Relaxed structures: BaCu3O4

In BaCu3O4, one Ba atom in 4 was replaced by Sc or Rb. All runs used one cell of 32 atoms, in which the atoms and the lattice relaxed.

BaCu3O4 (Cmmm), spin-polarized, relaxed in r2SCAN+D3(BJ)-ATM:
{"group": "Cmmm", "cell": {"a": 5.502, "b": 10.962, "c": 3.907}, "sites": [["Ba", "2a", 0, 0, 0], ["Cu", "2c", 0, 0.5, 0.5], ["Cu", "4j", 0, 0.2472, 0.5], ["O", "8q", 0.2423, 0.372, 0.5]]}

Rb substituting for Ba in BaCu3O4 (Cmmm), 1 in 4, spin-polarized, relaxed in r2SCAN:
{"group": "Fmmm", "cell": {"a": 8.08, "b": 10.956, "c": 21.904}, "sites": [["Ba", "4b", 0, 0, 0.5], ["Ba", "8c", 0, 0.25, 0.25], ["Cu", "8d", 0.25, 0, 0.25], ["Cu", "8e", 0.25, 0.25, 0], ["Cu", "16j", 0.25, 0.25, 0.127], ["Cu", "16n", 0.2441, 0, 0.3775], ["O", "32p", 0.2339, 0.1314, 0.4345], ["O", "32p", 0.2479, 0.1212, 0.3143], ["Rb", "4a", 0, 0, 0]]}

Rb substituting for Ba in BaCu3O4 (Cmmm), 1 in 4, spin-polarized, relaxed in PBEsol (doubtful):
{"group": "Fmmm", "cell": {"a": 8.035, "b": 10.906, "c": 21.82}, "sites": [["Ba", "4b", 0, 0, 0.5], ["Ba", "8c", 0, 0.25, 0.25], ["Cu", "8d", 0.25, 0, 0.25], ["Cu", "8e", 0.25, 0.25, 0], ["Cu", "16j", 0.25, 0.25, 0.1274], ["Cu", "16n", 0.2427, 0, 0.3779], ["O", "32p", 0.2338, 0.1316, 0.4344], ["O", "32p", 0.2464, 0.1214, 0.3145], ["Rb", "4a", 0, 0, 0]]}

Rb substituting for Ba in BaCu3O4 (Cmmm), 1 in 4, spin-polarized, relaxed in r2SCAN+D3(BJ)-ATM:
{"group": "Fmmm", "cell": {"a": 7.963, "b": 10.945, "c": 21.884}, "sites": [["Ba", "4b", 0, 0, 0.5], ["Ba", "8c", 0, 0.25, 0.25], ["Cu", "8d", 0.25, 0, 0.25], ["Cu", "8e", 0.25, 0.25, 0], ["Cu", "16j", 0.25, 0.25, 0.127], ["Cu", "16n", 0.2452, 0, 0.3775], ["O", "32p", 0.235, 0.1315, 0.4345], ["O", "32p", 0.2485, 0.1211, 0.3144], ["Rb", "4a", 0, 0, 0]]}
